Relaxed structures: Bi2Se3

In Bi2Se3, one Bi atom in 14 was replaced by Na, Hf or Re. All runs used one cell of 35 atoms, in which the atoms and the lattice relaxed.

Na substituting for Bi in Bi2Se3 (R-3m), 1 in 14, relaxed in r2SCAN+rVV10:
{"group": "R3", "cell": {"a": 10.92, "c": 28.977}, "sites": [["Bi", "3a", 0, 0, 0.6867], ["Bi", "9b", 0.0436, 0.237, 0.351], ["Bi", "9b", 0.0549, 0.2432, 0.5512], ["Bi", "9b", 0.1379, 0.7133, 0.8845], ["Bi", "9b", 0.1419, 0.7135, 0.6855], ["Na", "3a", 0, 0, 0.8883], ["Se", "3a", 0, 0, 0.073], ["Se", "3a", 0, 0, 0.2882], ["Se", "3a", 0, 0, 0.4989], ["Se", "9b", 0.0433, 0.2377, 0.1649], ["Se", "9b", 0.0482, 0.2372, 0.7402], ["Se", "9b", 0.0494, 0.2394, 0.953], ["Se", "9b", 0.1361, 0.7136, 0.4993], ["Se", "9b", 0.1414, 0.7114, 0.2863], ["Se", "9b", 0.1451, 0.7165, 0.0725]]}

Na substituting for Bi in Bi2Se3 (R-3m), 1 in 14, relaxed in rVV10:
{"group": "R3", "cell": {"a": 11.158, "c": 28.826}, "sites": [["Bi", "3a", 0, 0, 0.4552], ["Bi", "9b", 0.047, 0.8085, 0.1227], ["Bi", "9b", 0.0475, 0.8052, 0.9263], ["Bi", "9b", 0.1396, 0.4299, 0.4571], ["Bi", "9b", 0.1447, 0.4236, 0.2595], ["Na", "3a", 0, 0, 0.2559], ["Se", "3a", 0, 0, 0.0675], ["Se", "3a", 0, 0, 0.6465], ["Se", "3a", 0, 0, 0.855], ["Se", "9b", 0.0452, 0.8082, 0.5233], ["Se", "9b", 0.047, 0.8046, 0.3126], ["Se", "9b", 0.0492, 0.8112, 0.7344], ["Se", "9b", 0.1395, 0.4285, 0.6471], ["Se", "9b", 0.1431, 0.4274, 0.8566], ["Se", "9b", 0.1443, 0.4294, 0.067]]}

Hf substituting for Bi in Bi2Se3 (R-3m), 1 in 14, relaxed in r2SCAN+rVV10:
{"group": "R3", "cell": {"a": 11.02, "c": 28.815}, "sites": [["Bi", "3a", 0, 0, 0.0301], ["Bi", "9b", 0.0492, 0.8096, 0.6951], ["Bi", "9b", 0.0504, 0.8103, 0.4954], ["Bi", "9b", 0.1417, 0.4273, 0.8284], ["Bi", "9b", 0.1446, 0.4278, 0.0295], ["Hf", "3a", 0, 0, 0.8222], ["Se", "3a", 0, 0, 0.2143], ["Se", "3a", 0, 0, 0.4303], ["Se", "3a", 0, 0, 0.6423], ["Se", "9b", 0.0405, 0.8056, 0.3098], ["Se", "9b", 0.0429, 0.8278, 0.8759], ["Se", "9b", 0.0516, 0.8112, 0.0956], ["Se", "9b", 0.1415, 0.428, 0.6431], ["Se", "9b", 0.1451, 0.4265, 0.2149], ["Se", "9b", 0.1576, 0.4479, 0.4325]]}

Hf substituting for Bi in Bi2Se3 (R-3m), 1 in 14, relaxed in rVV10:
{"group": "R3", "cell": {"a": 11.233, "c": 28.666}, "sites": [["Bi", "3a", 0, 0, 0.6856], ["Bi", "9b", 0.0475, 0.2392, 0.5511], ["Bi", "9b", 0.0497, 0.2387, 0.3529], ["Bi", "9b", 0.1427, 0.7158, 0.6874], ["Bi", "9b", 0.1436, 0.7171, 0.884], ["Hf", "3a", 0, 0, 0.8911], ["Se", "3a", 0, 0, 0.075], ["Se", "3a", 0, 0, 0.2838], ["Se", "3a", 0, 0, 0.4971], ["Se", "9b", 0.0429, 0.2184, 0.9484], ["Se", "9b", 0.0467, 0.2386, 0.7406], ["Se", "9b", 0.0521, 0.2402, 0.163], ["Se", "9b", 0.1394, 0.7078, 0.074], ["Se", "9b", 0.1447, 0.7185, 0.2851], ["Se", "9b", 0.1623, 0.7093, 0.5026]]}

Re substituting for Bi in Bi2Se3 (R-3m), 1 in 14, spin-polarized, relaxed in r2SCAN+rVV10:
{"group": "R3", "cell": {"a": 10.917, "c": 28.996}, "sites": [["Bi", "3a", 0, 0, 0.5418], ["Bi", "9b", 0.0491, 0.2379, 0.2089], ["Bi", "9b", 0.0501, 0.2404, 0.4087], ["Bi", "9b", 0.1434, 0.7179, 0.7425], ["Bi", "9b", 0.1439, 0.7165, 0.5417], ["Re", "3a", 0, 0, 0.752], ["Se", "3a", 0, 0, 0.1428], ["Se", "3a", 0, 0, 0.3548], ["Se", "3a", 0, 0, 0.929], ["Se", "9b", 0.0415, 0.2136, 0.8034], ["Se", "9b", 0.0477, 0.2391, 0.5956], ["Se", "9b", 0.0513, 0.2414, 0.0223], ["Se", "9b", 0.1387, 0.707, 0.9288], ["Se", "9b", 0.1441, 0.7179, 0.1429], ["Se", "9b", 0.1701, 0.706, 0.3652]]}

Re substituting for Bi in Bi2Se3 (R-3m), 1 in 14, spin-polarized, relaxed in rVV10:
{"group": "R3", "cell": {"a": 11.165, "c": 28.661}, "sites": [["Bi", "3a", 0, 0, 0.9721], ["Bi", "9b", 0.0484, 0.2396, 0.8359], ["Bi", "9b", 0.0493, 0.2383, 0.6392], ["Bi", "9b", 0.1437, 0.7166, 0.9722], ["Bi", "9b", 0.1444, 0.7182, 0.1695], ["Re", "3a", 0, 0, 0.1774], ["Se", "3a", 0, 0, 0.3605], ["Se", "3a", 0, 0, 0.5708], ["Se", "3a", 0, 0, 0.7807], ["Se", "9b", 0.0414, 0.2116, 0.2315], ["Se", "9b", 0.0465, 0.2384, 0.0274], ["Se", "9b", 0.052, 0.2411, 0.4477], ["Se", "9b", 0.1384, 0.7074, 0.3604], ["Se", "9b", 0.145, 0.7188, 0.5712], ["Se", "9b", 0.1705, 0.706, 0.7912]]}
